Relaxed structures: C23H12F3NO6S4

In C23H12F3NO6S4, every S atom was replaced by Se or Te. Each began in the structure of C23H12F3NO6S4, and the atoms and the lattice relaxed within its symmetry.

C23H12F3NO6Se4 (P-1), held on the lattice of C23H12F3NO6S4, relaxed in rVV10:
{"group": "P-1", "cell": {"a": 7.92, "b": 7.961, "c": 18.19, "alpha": 82.78, "beta": 79.02, "gamma": 76.2}, "sites": [["C", "2i", 0.0103, 0.9364, 0.1442], ["C", "2i", 0.0535, 0.2112, 0.953], ["C", "2i", 0.0862, 0.9798, 0.7874], ["C", "2i", 0.0904, 0.5025, 0.7428], ["C", "2i", 0.0998, 0.4796, 0.2279], ["C", "2i", 0.1078, 0.1252, 0.8879], ["C", "2i", 0.125, 0.7649, 0.0145], ["C", "2i", 0.1552, 0.6521, 0.3234], ["C", "2i", 0.1874, 0.9156, 0.1128], ["C", "2i", 0.2104, 0.548, 0.2573], ["C", "2i", 0.2121, 0.2266, 0.4707], ["C", "2i", 0.2438, 0.8283, 0.047], ["C", "2i", 0.2598, 0.7358, 0.4249], ["C", "2i", 0.284, 0.0855, 0.841], ["C", "2i", 0.2974, 0.1425, 0.3385], ["C", "2i", 0.3104, 0.5124, 0.6366], ["C", "2i", 0.3448, 0.9454, 0.6467], ["C", "2i", 0.3489, 0.1638, 0.4056], ["C", "2i", 0.3952, 0.9558, 0.7157], ["C", "2i", 0.418, 0.4012, 0.1309], ["C", "2i", 0.425, 0.0841, 0.2778], ["C", "2i", 0.4492, 0.6636, 0.9231], ["C", "2i", 0.4731, 0.8831, 0.587], ["F", "2i", 0.0805, 0.3585, 0.4492], ["F", "2i", 0.1308, 0.0967, 0.5075], ["F", "2i", 0.2803, 0.287, 0.5232], ["H", "2i", 0.1456, 0.2625, 0.9766], ["H", "2i", 0.1587, 0.1735, 0.3328], ["H", "2i", 0.1778, 0.8647, 0.4145], ["H", "2i", 0.1919, 0.6648, 0.4724], ["H", "2i", 0.2074, 0.9841, 0.6402], ["H", "2i", 0.2798, 0.9603, 0.1387], ["H", "2i", 0.3154, 0.5546, 0.5769], ["H", "2i", 0.3622, 0.3722, 0.6451], ["H", "2i", 0.3829, 0.5826, 0.6629], ["H", "2i", 0.3849, 0.0719, 0.2254], ["H", "2i", 0.3893, 0.7442, 0.435], ["H", "2i", 0.4332, 0.871, 0.5342], ["N", "2i", 0.2626, 0.0063, 0.778], ["O", "2i", 0.0087, 0.7417, 0.3422], ["O", "2i", 0.0328, 0.8979, 0.7476], ["O", "2i", 0.1243, 0.5515, 0.6694], ["O", "2i", 0.2023, 0.4465, 0.7834], ["O", "2i", 0.2951, 0.6386, 0.359], ["O", "2i", 0.4229, 0.1112, 0.8525], ["Se", "2i", 0.1817, 0.369, 0.1368], ["Se", "2i", 0.2132, 0.6311, 0.9296], ["Se", "2i", 0.447, 0.5326, 0.2077], ["Se", "2i", 0.4866, 0.7829, 0.0021]]}
